Relaxed structures: SnSi3

In SnSi3, every Sn atom was replaced by Ge or Pb. Each began in the structure of SnSi3, and the atoms and the lattice relaxed within its symmetry.

GeSi3 (P2/m), relaxed in r2SCAN (VASP):
{"group": "P2/m", "cell": {"a": 5.491, "b": 3.884, "c": 7.764, "beta": 90.02}, "sites": [["Ge", "2n", 0.128, 0.5, 0.6289], ["Si", "2m", 0.3728, 0, 0.1231], ["Si", "2m", 0.3824, 0, 0.6268], ["Si", "2n", 0.1274, 0.5, 0.1213]]}

GeSi3 (P2/m), relaxed in PBEsol (VASP):
{"group": "P2/m", "cell": {"a": 5.486, "b": 3.882, "c": 7.758, "beta": 90.01}, "sites": [["Ge", "2n", 0.1281, 0.5, 0.6289], ["Si", "2m", 0.3727, 0, 0.123], ["Si", "2m", 0.3824, 0, 0.6269], ["Si", "2n", 0.1274, 0.5, 0.1213]]}

PbSi3 (P2/m), relaxed in r2SCAN (VASP):
{"group": "P2/m", "cell": {"a": 5.833, "b": 4.071, "c": 8.135, "beta": 90.35}, "sites": [["Pb", "2n", 0.1383, 0.5, 0.6463], ["Si", "2m", 0.3636, 0, 0.113], ["Si", "2m", 0.4192, 0, 0.6346], ["Si", "2n", 0.1402, 0.5, 0.1024]]}

PbSi3 (P2/m), relaxed in PBEsol (VASP):
{"group": "P2/m", "cell": {"a": 5.826, "b": 4.056, "c": 8.113, "beta": 90.37}, "sites": [["Pb", "2n", 0.1372, 0.5, 0.6473], ["Si", "2m", 0.3637, 0, 0.1124], ["Si", "2m", 0.4206, 0, 0.6348], ["Si", "2n", 0.142, 0.5, 0.1014]]}

GeSi3 (P2/m), held on the lattice of SnSi3, relaxed in r2SCAN (VASP):
{"group": "P2/m", "cell": {"a": 5.719, "b": 4.038, "c": 8.068, "beta": 90.24}, "sites": [["Ge", "2n", 0.1286, 0.5, 0.6292], ["Si", "2m", 0.3725, 0, 0.1229], ["Si", "2m", 0.3828, 0, 0.6268], ["Si", "2n", 0.127, 0.5, 0.1211]]}

GeSi3 (P2/m), held on the lattice of SnSi3, relaxed in PBEsol (VASP):
{"group": "P2/m", "cell": {"a": 5.698, "b": 4.03, "c": 8.056, "beta": 90.25}, "sites": [["Ge", "2n", 0.1285, 0.5, 0.6293], ["Si", "2m", 0.3726, 0, 0.1228], ["Si", "2m", 0.3828, 0, 0.6268], ["Si", "2n", 0.1271, 0.5, 0.1211]]}
